CsCdSbCl6 (P312)

CsCdSbCl6 was built from CsCaSbCl6 (P312) by replacing Ca by Cd.

Method
Structure relaxed by r2SCAN in our DFT code. Also run on that structure: the hybrid HSE06 (our DFT code). Relaxed separately: PBEsol (our DFT code).

Computing times, on virtual CPUs of a shared AMD EPYC server
Method | k-points | One run
r2SCAN (our DFT code) | 4×4×4 | 50 s on 1 CPU
PBEsol (our DFT code) | 4×4×4 | 31 s on 1 CPU
r2SCAN+D3(BJ)-ATM (our DFT code) | 4×4×4 | 40 s on 1 CPU
v2-sregTM (VASP) | 4×4×4 | not given
DD-RSH-CAM (VASP) | 3×3×2 | not given
HSE06 (our DFT code) | 3×3×2 | 72 s on 1 CPU
HSE06+BSE (VASP) | 4×4×3 | not given
One run is the wall time to compute the 9-atom cell from scratch, at fixed geometry with those k-points, plus any analysis of its bands, orbitals and charges, which differs between methods. One run of DD-RSH-CAM (VASP) leaves out the run for its permittivity. The time of a method with +BSE in its name includes its semilocal bands and screening, but not the run whose gap it borrows.

Spin-orbit coupling is left out of the properties listed below, though the crystal holds Sb.

Properties
Property | r2SCAN | HSE06 | PBEsol
Band gap (eV) | 3.83 | 4.36 | 3.44
Formation energy (eV/atom) | −1.434 | n/a | −1.278
Volume per atom (Å³) | 35.75 | n/a | 34.64
Mean static permittivity | n/a | n/a | 10.8
Bulk modulus (GPa) | n/a | n/a | 14
Mean electronic permittivity | 2.88 | n/a | 3.11

In r2SCAN the gap is nearly direct; the valence edge is mainly Cl p and Sb s; the conduction edge is mainly Sb p and Cl p. The hybrid DD-RSH-CAM in the program VASP disagrees on the band gap, giving 5.86 eV. Excitons were added by the Bethe-Salpeter equation (HSE06+BSE, in VASP), on PBEsol bands moved rigidly to the gap of HSE06. In tests, such excitons' binding energies lay up to 35% above those of published calculations. The ions are held still. In a polar crystal their screening weakens the real binding, at times severalfold if it is well under 1 eV. The equation's k-mesh and limited bands can put its refractive index 5% off, or 10% near the absorption edge. HSE06's gap is often 1 to 3 eV too narrow in a wide-gap crystal, and about 1 eV in a thin film, which puts the excitons too low by as much, and an index up to 15% too high. In HSE06+BSE, the lowest direct exciton's binding energy is 1.12 eV, the lowest bright exciton's energy is 3.28 eV and the mean refractive index at 589 nm is 2.05. The binding energy counts from the smallest direct gap, and that exciton is bright.

Stability
At 0 K, r2SCAN finds no imaginary vibration at the zone centre, though r2SCAN+D3(BJ)-ATM in our DFT code finds a vibration that is very soft or unstable.

Structure
The crystal is trigonal (P312). Its primitive cell in fractional coordinates:
a, b, c = 6.909, 6.909, 7.783 Å; α, β, γ = 90°, 90°, 120°
Cl 0.3712 0.9968 0.6956
Cl 0.0032 0.3744 0.6956
Cl 0.6256 0.6288 0.6956
Cl 0.0032 0.6288 0.3044
Cl 0.6256 0.9968 0.3044
Cl 0.3712 0.3744 0.3044
Cd 0.3333 0.6667 0.5
Sb 0.6667 0.3333 0.5
Cs 0 0 0

Cs has 6 Cl at 3.50 Å; Cd has 6 Cl at 2.64 Å; Sb has 6 Cl at 2.67 Å.